Relaxed structures: CrMnRuAs

Films of CrMnRuAs with (110) faces were cut to different thicknesses. Each has the bulk's composition, and bare surfaces. The in-plane lattice was held at the bulk's, and all atoms relaxed.

CrMnRuAs (F-43m), spin-polarized, relaxed in PBEsol (GPAW) (doubtful):
{"group": "F-43m", "cell": {"a": 5.864}, "sites": [["As", "4d", 0.25, 0.25, 0.75], ["Cr", "4a", 0, 0, 0], ["Mn", "4c", 0.25, 0.25, 0.25], ["Ru", "4b", 0, 0, 0.5]]}

The (110) surface of CrMnRuAs (F-43m), 8.3 Å film, spin-polarized, relaxed in r2SCAN (VASP):
16
Lattice="6.1339 0 0 0 4.3373 0 0 0 19.2121" pbc="T T F"
Mn 4.738 0 6.062
Cr 2.987 2.169 6.335
As 1.498 0 6.359
Ru 0.026 2.169 6.644
Cr 6.112 0 8.451
As 4.555 2.169 8.539
Ru 3.06 0 8.56
Mn 1.559 2.169 8.597
Mn 4.626 0 10.616
As 1.488 0 10.673
Ru 6.127 2.169 10.653
Cr 3.045 2.169 10.761
Ru 3.093 0 12.568
Cr 6.054 0 12.877
As 4.565 2.169 12.853
Mn 1.671 2.169 13.15

The (110) surface of CrMnRuAs (F-43m), 8.3 Å film, spin-polarized, relaxed in PBEsol (GPAW) (doubtful):
16
Lattice="5.8643 0 0 0 4.1467 0 0 0 19.2121" pbc="T T F"
As 1.434 0 6.298
Mn 4.5 0 6.363
Cr 2.837 2.073 6.494
Ru 0.016 2.073 6.671
Cr 0.006 0 8.507
Ru 2.95 0 8.531
As 4.375 2.073 8.588
Mn 1.476 2.073 8.663
Mn 4.408 0 10.549
As 1.442 0 10.624
Ru 0.018 2.073 10.681
Cr 2.938 2.073 10.705
Ru 2.948 0 12.541
Cr 5.769 0 12.718
Mn 1.568 2.073 12.849
As 4.367 2.073 12.914
